Relaxed structures: TaRh3

In TaRh3, every Rh atom was replaced by Cu or Au. Each began in the structure of TaRh3, and the atoms and the lattice relaxed within its symmetry.

TaRh3 (P63/mmc), relaxed in LDA (Quantum ESPRESSO):
{"group": "P6_3/mmc", "cell": {"a": 5.437, "c": 4.363}, "sites": [["Rh", "6h", 0.1642, 0.3284, 0.25], ["Ta", "2d", "1/3", "2/3", 0.75]]}

TaRh3 (P63/mmc), relaxed in LAK (VASP):
{"group": "P6_3/mmc", "cell": {"a": 5.589, "c": 4.473}, "sites": [["Rh", "6h", 0.1647, 0.3293, 0.25], ["Ta", "2d", "1/3", "2/3", 0.75]]}

TaCu3 (P63/mmc), unstable to distortion according to a learned potential, relaxed in LDA (Quantum ESPRESSO):
{"group": "P6_3/mmc", "cell": {"a": 5.333, "c": 4.098}, "sites": [["Cu", "6h", 0.1596, 0.3191, 0.25], ["Ta", "2d", "1/3", "2/3", 0.75]]}

TaCu3 (P63/mmc), unstable to distortion according to a learned potential, relaxed in LAK (VASP):
{"group": "P6_3/mmc", "cell": {"a": 5.494, "c": 4.23}, "sites": [["Cu", "6h", 0.1604, 0.3208, 0.25], ["Ta", "2d", "1/3", "2/3", 0.75]]}

TaAu3 (P63/mmc), relaxed in r2SCAN (our DFT code):
{"group": "P6_3/mmc", "cell": {"a": 5.935, "c": 4.581}, "sites": [["Au", "6h", 0.1705, 0.341, 0.25], ["Ta", "2d", "1/3", "2/3", 0.75]]}

TaAu3 (P63/mmc), relaxed in PBEsol (our DFT code):
{"group": "P6_3/mmc", "cell": {"a": 5.886, "c": 4.559}, "sites": [["Au", "6h", 0.17, 0.34, 0.25], ["Ta", "2d", "1/3", "2/3", 0.75]]}

TaAu3 (P63/mmc), relaxed in LAK (VASP):
{"group": "P6_3/mmc", "cell": {"a": 6.07, "c": 4.639}, "sites": [["Au", "6h", 0.1721, 0.3443, 0.25], ["Ta", "2d", "1/3", "2/3", 0.75]]}

TaAu3 (P63/mmc), held on the lattice of TaRh3, relaxed in r2SCAN (our DFT code):
{"group": "P6_3/mmc", "cell": {"a": 5.498, "c": 4.407}, "sites": [["Au", "6h", 0.1679, 0.3358, 0.25], ["Ta", "2d", "1/3", "2/3", 0.75]]}

TaAu3 (P63/mmc), held on the lattice of TaRh3, relaxed in PBEsol (our DFT code):
{"group": "P6_3/mmc", "cell": {"a": 5.471, "c": 4.389}, "sites": [["Au", "6h", 0.1679, 0.3357, 0.25], ["Ta", "2d", "1/3", "2/3", 0.75]]}

TaAu3 (P63/mmc), held on the lattice of TaRh3, relaxed in LAK (VASP):
{"group": "P6_3/mmc", "cell": {"a": 5.589, "c": 4.473}, "sites": [["Au", "6h", 0.1684, 0.3367, 0.25], ["Ta", "2d", "1/3", "2/3", 0.75]]}
